Computed properties of GdInGa2O6 (Cm)

This crystal was derived from ScInGa2O6 (Cm; itself made from Ga2O3 by substitution) by replacing Sc by Gd.

Structure relaxed by PBE in the program VASP. Relaxed separately: the machine-learned potential MACE-MPA-0.

Computing times, on virtual CPUs of a shared server
Method | k-points | One run
PBE (VASP) | 8×4×8 | 9.8 min on 16 CPUs
MACE-MPA-0 | n/a | under 1 s on 1 CPU
One run is the wall time to compute the 10-atom cell from scratch, at fixed geometry with those k-points, plus any analysis of its bands, orbitals and charges, which differs between methods.

PBE: The 4f electrons are frozen in the core as in Lu3+, so there are no 4f levels or moments; without U the 4f levels lie too near the Fermi level. The spins were started parallel, and another order may lie lower.

The crystal is monoclinic (Cm). Its primitive cell in POSCAR format:
GdInGa2O6
1.0
0 3.4053 0
-1.0771 0 6.0895
6.2058 -1.7026 0.3501
O Gd Ga In
6 1 2 1
Direct
0.4683 0.1902 0.9366
0.5112 0.664 0.0224
0.1962 0.6333 0.3924
0.8339 0.4351 0.6677
0.8754 0.8644 0.7508
0.1594 0.1462 0.3187
0.6406 0.3822 0.2812
0.3517 0.6614 0.7034
0.8946 0.1743 0.7892
0.0688 0.849 0.1375

Gd has 7 O at 2.27 to 2.51 Å; In has 5 O at 2.04 to 2.42 Å.

Band gap (eV): PBE gives 1.59
Formation energy (eV/atom): PBE gives −2.077, MACE-MPA-0 gives −2.238
Spin moment per atom (μB): PBE gives 0.70
Volume per atom (Å³): PBE gives 13.00, MACE-MPA-0 gives 13.00
Bulk modulus (GPa): MACE-MPA-0 gives 110
Harmonic-mean electron mass (m_e): PBE gives 0.250

In PBE the valence edge is mainly O p and Gd f; the conduction edge is mainly O s, Ga s and In s.

At 0 K, MACE-MPA-0 finds no imaginary vibration in a supercell of 20 atoms.